Tl2Ni2Si2O7 (Ama2)

The starting structure is that of Na2Zn2Si2O7 (Ama2), with Zn replaced by Ni, and Na replaced by Tl.

VASP relaxed the atoms and the lattice in PBE+U, with PBE PAW potentials (O, Si, Ni_pv, Tl_d), a 520 eV cutoff, Gaussian smearing of 0.05 eV, U = 6.2 eV on Ni d and 2×5×5 k-points along the computed cell's own vectors. r2SCAN was run once at that geometry, with no U, from the same starting spins. The spins are collinear and spin–orbit coupling is left out, so no moment has an orbital part. An atom's moment is the part within a sphere round it, so the atoms' moments needn't add up to the cell's. In a test, such moments on V to Ni lay typically 0.2 to 0.4 μB from measured ordered moments. In a test, a search of spin orders like the one below ended with antiparallel spins for three in four known antiferromagnets, and with parallel ones for seven in eight ferromagnets.

Computing times, on virtual CPUs of a shared Intel Xeon server
Method | k-points | Work | Runs | Total CPU time
PBE+U (VASP) | 2×5×5 | 1 cell of 26 atoms, relaxed | 4 | 8.2 h
r2SCAN (VASP) | 2×5×5 | 1 cell of 26 atoms, fixed geometry | 1 | 2.4 h
A total includes any relaxation, mostly from another method's geometry, and further runs for band edges, spin states, other properties or references, whose cells and meshes can differ.

The PBE+U formation energy is against the pure elements, each relaxed by the same method but with no U on Ni. It includes the fitted corrections of Wang et al. (2021) that the Materials Project uses: −0.687 eV for each O and −2.541 eV for each Ni. In a test on known compounds, such values lay typically 0.05 eV per atom from measured enthalpies, and over 0.18 in one case of ten. It doesn't show whether the crystal is stable against other compounds.

The crystal is orthorhombic, Ama2 (No. 40), with a = 13.985 Å, b = 10.351 Å, c = 5.265 Å. These and the sites are of the conventional cell, and the computed one has 26 atoms.

Element | Site | Position | Spin moment in PBE+U (μB) | Spin moment in r2SCAN (μB)
O | 8c | 0.6228, 0.0262, 0.3941 | 0.03 | 0.05
O | 8c | 0.0607, 0.2162, 0.2936 | 0.05 | 0.09
O | 8c | 0.1351, 0.1603, 0.7523 | 0.03 | 0.06
O | 4b | 1/4, 0.1643, 0.3384 | 0.01 | 0.01
Si | 8c | 0.1406, 0.1276, 0.4507 | 0.00 | 0.01
Ni | 8c | 0.5754, 0.2008, 0.4454 | 1.82 | 1.70
Tl | 4b | 1/4, 0.4632, 0.4561 | 0.00 | 0.00
Tl | 4a | 0, 0, 0.9595 | 0.00 | 0.00

Net spin moment of the 26-atom cell: PBE+U gives 8.00 μB, r2SCAN gives 8.00 μB
Formation energy: PBE+U gives −2.043 eV/atom
Volume: PBE+U gives 14.66 Å³ per atom

In PBE+U the state given has parallel spins, and a gap at the computed k-points. Its spins started with sizes of 3 μB on Ni. The crystal was first relaxed from a start with parallel spins, and two other patterns of signs were then tried at that geometry. The first state is the one given. The nearest other had antiparallel spins that cancel, and lay within 1 meV per atom of Ni of it, above or below. So small a difference leaves the true order open. The relaxation kept the symmetry of the atoms and their starting spins. Any distortions of under 0.02 Å were then averaged out.